Relaxed structures: ZrOS

Films of ZrOS were cut with (100) or (101) faces. Each has the bulk's composition, and bare surfaces. Indices refer to the conventional cell of the ordered crystal (P4/nmm). The in-plane lattice was held at the bulk's, and all atoms relaxed.

ZrOS (P4/nmm), relaxed in r2SCAN+D3(BJ)-ATM:
{"group": "P4/nmm", "origin": 2, "cell": {"a": 3.591, "c": 6.357}, "sites": [["O", "2a", 0.25, 0.75, 0], ["S", "2c", 0.25, 0.25, 0.3715], ["Zr", "2c", 0.25, 0.25, 0.8037]]}

The (100) surface of ZrOS (P4/nmm), 10.7 Å film, relaxed in r2SCAN:
18
Lattice="3.6006 0 0 0 6.3763 0 0 0 21.9233" pbc="T T F"
O 1.8 5.309 5.79
S 0 2.23 6.479
Zr 0 4.868 6.567
O 0 6.336 8.109
Zr 1.8 1.374 8.248
S 1.8 3.997 8.425
O 1.8 0.023 10.023
S 0 2.348 10.074
Zr 0 5.149 10.068
S 1.8 4.029 11.849
Zr 1.8 1.227 11.855
O 0 6.353 11.901
S 0 2.379 13.498
Zr 0 5.002 13.676
O 1.8 0.041 13.814
Zr 1.8 1.509 15.356
S 1.8 4.146 15.445
O 0 1.067 16.133

The (100) surface of ZrOS (P4/nmm), 10.7 Å film, relaxed in PBEsol:
18
Lattice="3.5679 0 0 0 6.3267 0 0 0 21.9233" pbc="T T F"
O 1.784 5.26 5.81
S 0 2.217 6.534
Zr 0 4.827 6.605
O 0 6.286 8.135
Zr 1.784 1.356 8.281
S 1.784 3.956 8.45
O 1.784 0.022 10.031
S 0 2.348 10.083
Zr 0 5.099 10.076
Zr 1.784 1.228 11.847
S 1.784 3.979 11.84
O 0 6.305 11.893
S 0 2.371 13.474
Zr 0 4.971 13.642
O 1.784 0.041 13.788
Zr 1.784 1.5 15.319
S 1.784 4.11 15.389
O 0 1.067 16.113

The (100) surface of ZrOS (P4/nmm), 10.7 Å film, relaxed in r2SCAN+D3(BJ)-ATM:
18
Lattice="3.5912 0 0 0 6.3571 0 0 0 21.9233" pbc="T T F"
O 1.796 5.301 5.796
S 0 2.221 6.483
Zr 0 4.853 6.574
O 0 6.317 8.117
Zr 1.796 1.368 8.252
S 1.796 3.984 8.43
O 1.796 0.023 10.025
S 0 2.342 10.076
Zr 0 5.13 10.071
S 1.796 4.015 11.847
Zr 1.796 1.227 11.852
O 0 6.334 11.899
S 0 2.373 13.494
Zr 0 4.989 13.671
O 1.796 0.04 13.807
Zr 1.796 1.504 15.349
S 1.796 4.136 15.441
O 0 1.056 16.127

The (101) surface of ZrOS (P4/nmm), 9.3 Å film, relaxed in r2SCAN:
18
Lattice="7.3227 0 0 0 3.6006 0 0 0 21.9964" pbc="T T F"
O 5.113 0 5.884
Zr 4.696 1.8 6.673
S 2.649 0 7.495
S 7.065 1.8 7.889
O 4.66 1.8 8.768
Zr 5.809 0 9.393
Zr 2.727 1.8 9.554
O 3.815 0 10.269
S 0.852 0 10.479
S 5.842 1.8 11.517
O 2.878 1.8 11.727
Zr 3.967 0 12.442
Zr 0.885 1.8 12.604
O 2.033 0 13.228
S 6.951 0 14.108
S 4.045 1.8 14.501
Zr 1.998 0 15.324
O 1.581 1.8 16.112

The (101) surface of ZrOS (P4/nmm), 9.3 Å film, relaxed in PBEsol:
18
Lattice="7.2634 0 0 0 3.5679 0 0 0 21.9964" pbc="T T F"
O 5.143 0 5.947
Zr 4.681 1.784 6.724
S 2.644 0 7.488
S 7.076 1.784 8.005
O 4.635 1.784 8.783
Zr 5.758 0 9.426
Zr 2.679 1.784 9.55
O 3.765 0 10.268
S 0.843 0 10.492
S 5.797 1.784 11.505
O 2.875 1.784 11.729
Zr 3.96 0 12.446
Zr 0.882 1.784 12.57
O 2.005 0 13.214
S 6.827 0 13.991
S 3.996 1.784 14.509
Zr 1.958 0 15.272
O 1.496 1.784 16.049

The (101) surface of ZrOS (P4/nmm), 9.3 Å film, relaxed in r2SCAN+D3(BJ)-ATM:
18
Lattice="7.3013 0 0 0 3.5912 0 0 0 21.9964" pbc="T T F"
O 5.118 0 5.893
Zr 4.691 1.796 6.681
S 2.645 0 7.492
S 7.063 1.796 7.912
O 4.65 1.796 8.77
Zr 5.794 0 9.4
Zr 2.714 1.796 9.553
O 3.801 0 10.269
S 0.851 0 10.483
S 5.823 1.796 11.514
O 2.873 1.796 11.728
Zr 3.961 0 12.444
Zr 0.88 1.796 12.596
O 2.024 0 13.226
S 6.912 0 14.084
S 4.029 1.796 14.505
Zr 1.983 0 15.315
O 1.556 1.796 16.104
